Relaxed structures: LiO2

In LiO2, one O atom in 16 was replaced by N, F or P. All runs used one cell of 24 atoms, in which the atoms and the lattice relaxed.

N substituting for O in LiO2 (Pnnm), 1 in 16, relaxed in PBE (VASP):
24
Lattice="-3.8413 5.3031 -0.0313 -4.0359 -5.4644 0.0409 3.9323 0.0412 5.6633" pbc="T T T"
O -3.486 -3.143 0.388
O -4.493 -2.328 0.411
N -5.59 0.118 0.701
O -6.489 -0.545 1.168
O -2.481 -0.473 1.42
O -1.354 0.388 1.435
Li -2.021 2.235 1.428
Li -1.891 -2.327 1.527
O -3.494 -3.2 2.613
O -4.477 -2.319 2.609
Li 0.056 -0.274 2.744
Li -3.718 0.169 2.95
O -3.31 2.151 2.934
O -0.52 -2.218 2.974
Li -1.937 2.964 4.149
O 1.47 -0.41 4.181
O 2.481 0.579 4.151
Li -2.043 -2.805 4.26
O -2.635 -0.681 4.374
O -1.662 0.148 4.91
Li -0.261 4.924 5.493
Li 0.459 0.313 5.628
O 0.569 2.219 5.603
O -0.584 2.994 5.615

F substituting for O in LiO2 (Pnnm), 1 in 16, relaxed in PBE (VASP):
24
Lattice="-4.0441 4.9595 0 -4.0356 -4.9522 0 4.0399 -0.0037 5.4704" pbc="T T T"
O -3.514 -2.907 0.01
O -4.527 -2.022 0.003
Li -7.983 0.01 0.006
O -4.541 2.921 0
Li -2.039 -2.333 1.368
O -2.541 -0.384 1.368
F -5.531 0.42 1.368
O -1.538 0.483 1.368
Li -2.033 2.491 1.368
O -2.662 4.408 1.368
O -3.514 -2.907 2.725
O -0.496 -2.039 2.736
Li 0.097 0.003 2.73
O -3.57 1.989 2.746
O -0.492 2.93 2.732
Li -4.1 -0.004 2.783
O -2.499 -0.456 3.897
O -1.496 0.444 3.912
Li -2.017 -2.481 4.13
Li -2.021 2.474 4.075
O 1.541 -0.46 4.308
O 2.544 0.441 4.293
Li -0.06 -0.008 5.423
O 0.47 1.986 5.459
